Relaxed structures: ScCu4In

A uniaxial stress strained ScCu4In along [001]. Positive strain is tensile. The atoms and the rest of the lattice relaxed, so that the only stress is the imposed one.

ScCu4In (F-43m), relaxed in BLYP (VASP):
{"group": "F-43m", "cell": {"a": 7.23}, "sites": [["Cu", "16e", 0.1254, 0.1254, 0.3746], ["In", "4d", 0.25, 0.25, 0.75], ["Sc", "4a", 0, 0, 0]]}

ScCu4In (F-43m), relaxed in OFR2 (VASP):
{"group": "F-43m", "cell": {"a": 6.984}, "sites": [["Cu", "16e", 0.1252, 0.1252, 0.3748], ["In", "4d", 0.25, 0.25, 0.75], ["Sc", "4a", 0, 0, 0]]}

ScCu4In (F-43m), relaxed in HSE03 (our DFT code):
{"group": "F-43m", "cell": {"a": 7.087}, "sites": [["Cu", "16e", 0.1252, 0.1252, 0.6252], ["In", "4c", 0.25, 0.25, 0.25], ["Sc", "4a", 0, 0, 0]]}

ScCu4In (F-43m), +0.8% uniaxial strain along [001], relaxed in r2SCAN (our DFT code):
{"group": "I-4m2", "cell": {"a": 4.948, "c": 7.07}, "sites": [["Cu", "8i", 0, 0.25, 0.3746], ["In", "2d", 0, 0.5, 0.75], ["Sc", "2a", 0, 0, 0]]}

ScCu4In (F-43m), +0.8% uniaxial strain along [001], relaxed in PBEsol (our DFT code):
{"group": "I-4m2", "cell": {"a": 4.919, "c": 7.029}, "sites": [["Cu", "8i", 0, 0.25, 0.3746], ["In", "2d", 0, 0.5, 0.75], ["Sc", "2a", 0, 0, 0]]}

ScCu4In (F-43m), +0.8% uniaxial strain along [001], relaxed in BLYP (VASP):
{"group": "I-4m2", "cell": {"a": 5.099, "c": 7.288}, "sites": [["Cu", "8i", 0, 0.2506, 0.3742], ["In", "2d", 0, 0.5, 0.75], ["Sc", "2a", 0, 0, 0]]}

ScCu4In (F-43m), +0.8% uniaxial strain along [001], relaxed in r2SCAN+rVV10 (our DFT code):
{"group": "I-4m2", "cell": {"a": 4.927, "c": 7.041}, "sites": [["Cu", "8i", 0, 0.25, 0.3746], ["In", "2d", 0, 0.5, 0.75], ["Sc", "2a", 0, 0, 0]]}

ScCu4In (F-43m), +0.8% uniaxial strain along [001], relaxed in OFR2 (VASP):
{"group": "I-4m2", "cell": {"a": 4.926, "c": 7.039}, "sites": [["Cu", "8i", 0, 0.25, 0.3745], ["In", "2d", 0, 0.5, 0.75], ["Sc", "2a", 0, 0, 0]]}

ScCu4In (F-43m), +0.8% uniaxial strain along [001], relaxed in HSE06 (our DFT code):
{"group": "I-4m2", "cell": {"a": 4.994, "c": 7.136}, "sites": [["Cu", "8i", 0, 0.2501, 0.3745], ["In", "2d", 0, 0.5, 0.75], ["Sc", "2a", 0, 0, 0]]}

ScCu4In (F-43m), +1.6% uniaxial strain along [001], relaxed in r2SCAN (our DFT code):
{"group": "I-4m2", "cell": {"a": 4.936, "c": 7.126}, "sites": [["Cu", "8i", 0, 0.2497, 0.3743], ["In", "2d", 0, 0.5, 0.75], ["Sc", "2a", 0, 0, 0]]}

ScCu4In (F-43m), +1.6% uniaxial strain along [001], relaxed in PBEsol (our DFT code):
{"group": "I-4m2", "cell": {"a": 4.907, "c": 7.085}, "sites": [["Cu", "8i", 0, 0.2497, 0.3743], ["In", "2d", 0, 0.5, 0.75], ["Sc", "2a", 0, 0, 0]]}

ScCu4In (F-43m), +1.6% uniaxial strain along [001], relaxed in BLYP (VASP):
{"group": "I-4m2", "cell": {"a": 5.087, "c": 7.346}, "sites": [["Cu", "8i", 0, 0.2503, 0.3739], ["In", "2d", 0, 0.5, 0.75], ["Sc", "2a", 0, 0, 0]]}

ScCu4In (F-43m), +1.6% uniaxial strain along [001], relaxed in r2SCAN+rVV10 (our DFT code):
{"group": "I-4m2", "cell": {"a": 4.916, "c": 7.097}, "sites": [["Cu", "8i", 0, 0.2497, 0.3743], ["In", "2d", 0, 0.5, 0.75], ["Sc", "2a", 0, 0, 0]]}

ScCu4In (F-43m), +1.6% uniaxial strain along [001], relaxed in OFR2 (VASP):
{"group": "I-4m2", "cell": {"a": 4.915, "c": 7.095}, "sites": [["Cu", "8i", 0, 0.2497, 0.3742], ["In", "2d", 0, 0.5, 0.75], ["Sc", "2a", 0, 0, 0]]}

ScCu4In (F-43m), +1.6% uniaxial strain along [001], relaxed in HSE06 (our DFT code):
{"group": "I-4m2", "cell": {"a": 4.983, "c": 7.193}, "sites": [["Cu", "8i", 0, 0.2498, 0.3742], ["In", "2d", 0, 0.5, 0.75], ["Sc", "2a", 0, 0, 0]]}

ScCu4In (F-43m), +2.4% uniaxial strain along [001], relaxed in r2SCAN (our DFT code):
{"group": "I-4m2", "cell": {"a": 4.925, "c": 7.182}, "sites": [["Cu", "8i", 0, 0.2495, 0.374], ["In", "2d", 0, 0.5, 0.75], ["Sc", "2a", 0, 0, 0]]}

ScCu4In (F-43m), +2.4% uniaxial strain along [001], relaxed in PBEsol (our DFT code):
{"group": "I-4m2", "cell": {"a": 4.896, "c": 7.141}, "sites": [["Cu", "8i", 0, 0.2495, 0.374], ["In", "2d", 0, 0.5, 0.75], ["Sc", "2a", 0, 0, 0]]}

ScCu4In (F-43m), +2.4% uniaxial strain along [001], relaxed in BLYP (VASP):
{"group": "I-4m2", "cell": {"a": 5.074, "c": 7.404}, "sites": [["Cu", "8i", 0, 0.25, 0.3736], ["In", "2d", 0, 0.5, 0.75], ["Sc", "2a", 0, 0, 0]]}

ScCu4In (F-43m), +2.4% uniaxial strain along [001], relaxed in r2SCAN+rVV10 (our DFT code):
{"group": "I-4m2", "cell": {"a": 4.905, "c": 7.153}, "sites": [["Cu", "8i", 0, 0.2494, 0.374], ["In", "2d", 0, 0.5, 0.75], ["Sc", "2a", 0, 0, 0]]}

ScCu4In (F-43m), +2.4% uniaxial strain along [001], relaxed in OFR2 (VASP):
{"group": "I-4m2", "cell": {"a": 4.903, "c": 7.151}, "sites": [["Cu", "8i", 0, 0.2494, 0.3739], ["In", "2d", 0, 0.5, 0.75], ["Sc", "2a", 0, 0, 0]]}

ScCu4In (F-43m), +2.4% uniaxial strain along [001], relaxed in HSE06 (our DFT code):
{"group": "I-4m2", "cell": {"a": 4.972, "c": 7.25}, "sites": [["Cu", "8i", 0, 0.2495, 0.3738], ["In", "2d", 0, 0.5, 0.75], ["Sc", "2a", 0, 0, 0]]}

ScCu4In (F-43m), +2.4% uniaxial strain along [001], relaxed in HSE03 (our DFT code):
{"group": "I-4m2", "cell": {"a": 4.977, "c": 7.256}, "sites": [["Cu", "8i", 0, 0.2495, 0.3738], ["In", "2d", 0, 0.5, 0.75], ["Sc", "2a", 0, 0, 0]]}

ScCu4In (F-43m), +2.4% uniaxial strain along [001], other dimensions held, relaxed in r2SCAN (our DFT code):
{"group": "I-4m2", "cell": {"a": 4.96, "c": 7.182}, "sites": [["Cu", "8i", 0, 0.2497, 0.3741], ["In", "2d", 0, 0.5, 0.75], ["Sc", "2a", 0, 0, 0]]}

ScCu4In (F-43m), +2.4% uniaxial strain along [001], other dimensions held, relaxed in PBEsol (our DFT code):
{"group": "I-4m2", "cell": {"a": 4.931, "c": 7.141}, "sites": [["Cu", "8i", 0, 0.2497, 0.3742], ["In", "2d", 0, 0.5, 0.75], ["Sc", "2a", 0, 0, 0]]}

ScCu4In (F-43m), +2.4% uniaxial strain along [001], other dimensions held, relaxed in BLYP (VASP):
{"group": "I-4m2", "cell": {"a": 5.113, "c": 7.404}, "sites": [["Cu", "8i", 0, 0.2502, 0.3737], ["In", "2d", 0, 0.5, 0.75], ["Sc", "2a", 0, 0, 0]]}

ScCu4In (F-43m), +2.4% uniaxial strain along [001], other dimensions held, relaxed in r2SCAN+rVV10 (our DFT code):
{"group": "I-4m2", "cell": {"a": 4.939, "c": 7.153}, "sites": [["Cu", "8i", 0, 0.2496, 0.3741], ["In", "2d", 0, 0.5, 0.75], ["Sc", "2a", 0, 0, 0]]}

ScCu4In (F-43m), +2.4% uniaxial strain along [001], other dimensions held, relaxed in OFR2 (VASP):
{"group": "I-4m2", "cell": {"a": 4.938, "c": 7.151}, "sites": [["Cu", "8i", 0, 0.2496, 0.374], ["In", "2d", 0, 0.5, 0.75], ["Sc", "2a", 0, 0, 0]]}

ScCu4In (F-43m), +2.4% uniaxial strain along [001], other dimensions held, relaxed in HSE06 (our DFT code):
{"group": "I-4m2", "cell": {"a": 5.006, "c": 7.25}, "sites": [["Cu", "8i", 0, 0.2497, 0.374], ["In", "2d", 0, 0.5, 0.75], ["Sc", "2a", 0, 0, 0]]}
